Relaxed structures: Mn3Rh

In Mn3Rh, every Mn atom was replaced by Ti, Cr, Fe or Pt. Each began in the structure of Mn3Rh, and the atoms and the lattice relaxed within its symmetry.

Mn3Rh (Pm-3m), relaxed in LDA (VASP) (doubtful: a missing or small moment may come from starting with too little spin, or none):
{"group": "Pm-3m", "cell": {"a": 3.525}, "sites": [["Mn", "3c", 0, 0.5, 0.5], ["Rh", "1a", 0, 0, 0]]}

Mn3Rh (Pm-3m), relaxed in rSCAN (VASP) (doubtful: a missing or small moment may come from starting with too little spin, or none):
{"group": "Pm-3m", "cell": {"a": 3.559}, "sites": [["Mn", "3c", 0, 0.5, 0.5], ["Rh", "1a", 0, 0, 0]]}

Mn3Rh (Pm-3m), relaxed in HSE12 (our DFT code) (doubtful: a missing or small moment may come from starting with too little spin, or none):
{"group": "Pm-3m", "cell": {"a": 3.562}, "sites": [["Mn", "3c", 0, 0.5, 0.5], ["Rh", "1a", 0, 0, 0]]}

Ti3Rh (Pm-3m), unstable to distortion according to a learned potential, relaxed in rSCAN (VASP):
{"group": "Pm-3m", "cell": {"a": 3.989}, "sites": [["Rh", "1a", 0, 0, 0], ["Ti", "3c", 0, 0.5, 0.5]]}

Ti3Rh (Pm-3m), unstable to distortion according to a learned potential, relaxed in HSE12 (our DFT code):
{"group": "Pm-3m", "cell": {"a": 3.983}, "sites": [["Rh", "1a", 0, 0, 0], ["Ti", "3c", 0, 0.5, 0.5]]}

Ti3Rh (Pm-3m), unstable to distortion according to a learned potential, relaxed in HSE06 (our DFT code):
{"group": "Pm-3m", "cell": {"a": 3.987}, "sites": [["Rh", "1a", 0, 0, 0], ["Ti", "3c", 0, 0.5, 0.5]]}

Cr3Rh (Pm-3m), unstable to distortion according to a learned potential, relaxed in r2SCAN (our DFT code):
{"group": "Pm-3m", "cell": {"a": 3.646}, "sites": [["Cr", "3c", 0, 0.5, 0.5], ["Rh", "1a", 0, 0, 0]]}

Cr3Rh (Pm-3m), unstable to distortion according to a learned potential, relaxed in PBEsol (our DFT code):
{"group": "Pm-3m", "cell": {"a": 3.629}, "sites": [["Cr", "3c", 0, 0.5, 0.5], ["Rh", "1a", 0, 0, 0]]}

Cr3Rh (Pm-3m), unstable to distortion according to a learned potential, relaxed in LDA (VASP):
{"group": "Pm-3m", "cell": {"a": 3.599}, "sites": [["Cr", "3c", 0, 0.5, 0.5], ["Rh", "1a", 0, 0, 0]]}

Cr3Rh (Pm-3m), unstable to distortion according to a learned potential, relaxed in rSCAN (VASP):
{"group": "Pm-3m", "cell": {"a": 3.637}, "sites": [["Cr", "3c", 0, 0.5, 0.5], ["Rh", "1a", 0, 0, 0]]}

Cr3Rh (Pm-3m), unstable to distortion according to a learned potential, relaxed in HSE12 (our DFT code):
{"group": "Pm-3m", "cell": {"a": 3.618}, "sites": [["Cr", "3c", 0, 0.5, 0.5], ["Rh", "1a", 0, 0, 0]]}

Cr3Rh (Pm-3m), unstable to distortion according to a learned potential, relaxed in HSE06 (our DFT code):
{"group": "Pm-3m", "cell": {"a": 3.624}, "sites": [["Cr", "3c", 0, 0.5, 0.5], ["Rh", "1a", 0, 0, 0]]}

Fe3Rh (Pm-3m), spin-polarized, not the ground state, relaxed in PBEsol (our DFT code):
{"group": "Pm-3m", "cell": {"a": 3.537}, "sites": [["Fe", "3c", 0, 0.5, 0.5], ["Rh", "1a", 0, 0, 0]]}

Fe3Rh (Pm-3m), spin-polarized, not the ground state, relaxed in LDA (VASP) (doubtful):
{"group": "Pm-3m", "cell": {"a": 3.488}, "sites": [["Fe", "3c", 0, 0.5, 0.5], ["Rh", "1a", 0, 0, 0]]}

Fe3Rh (Pm-3m), spin-polarized, not the ground state, relaxed in rSCAN (VASP):
{"group": "Pm-3m", "cell": {"a": 3.716}, "sites": [["Fe", "3c", 0, 0.5, 0.5], ["Rh", "1a", 0, 0, 0]]}

Fe3Rh (Pm-3m), spin-polarized, not the ground state, relaxed in HSE12 (our DFT code):
{"group": "Pm-3m", "cell": {"a": 3.771}, "sites": [["Fe", "3c", 0, 0.5, 0.5], ["Rh", "1a", 0, 0, 0]]}

Fe3Rh (Pm-3m), spin-polarized, not the ground state, relaxed in HSE06 (our DFT code):
{"group": "Pm-3m", "cell": {"a": 3.763}, "sites": [["Fe", "3c", 0, 0.5, 0.5], ["Rh", "1a", 0, 0, 0]]}

Pt3Rh (Pm-3m), relaxed in HSE12 (our DFT code):
{"group": "Pm-3m", "cell": {"a": 3.886}, "sites": [["Pt", "3c", 0, 0.5, 0.5], ["Rh", "1a", 0, 0, 0]]}

Pt3Rh (Pm-3m), held on the lattice of Mn3Rh, relaxed in r2SCAN (our DFT code):
{"group": "Pm-3m", "cell": {"a": 3.565}, "sites": [["Pt", "3c", 0, 0.5, 0.5], ["Rh", "1a", 0, 0, 0]]}

Pt3Rh (Pm-3m), held on the lattice of Mn3Rh, relaxed in PBEsol (our DFT code):
{"group": "Pm-3m", "cell": {"a": 3.552}, "sites": [["Pt", "3c", 0, 0.5, 0.5], ["Rh", "1a", 0, 0, 0]]}

Pt3Rh (Pm-3m), held on the lattice of Mn3Rh, relaxed in LDA (VASP):
{"group": "Pm-3m", "cell": {"a": 3.525}, "sites": [["Pt", "3c", 0, 0.5, 0.5], ["Rh", "1a", 0, 0, 0]]}

Pt3Rh (Pm-3m), held on the lattice of Mn3Rh, relaxed in rSCAN (VASP):
{"group": "Pm-3m", "cell": {"a": 3.559}, "sites": [["Pt", "3c", 0, 0.5, 0.5], ["Rh", "1a", 0, 0, 0]]}

Pt3Rh (Pm-3m), held on the lattice of Mn3Rh, relaxed in HSE12 (our DFT code):
{"group": "Pm-3m", "cell": {"a": 3.562}, "sites": [["Pt", "3c", 0, 0.5, 0.5], ["Rh", "1a", 0, 0, 0]]}

Pt3Rh (Pm-3m), held on the lattice of Mn3Rh, relaxed in HSE06 (our DFT code):
{"group": "Pm-3m", "cell": {"a": 3.545}, "sites": [["Pt", "3c", 0, 0.5, 0.5], ["Rh", "1a", 0, 0, 0]]}
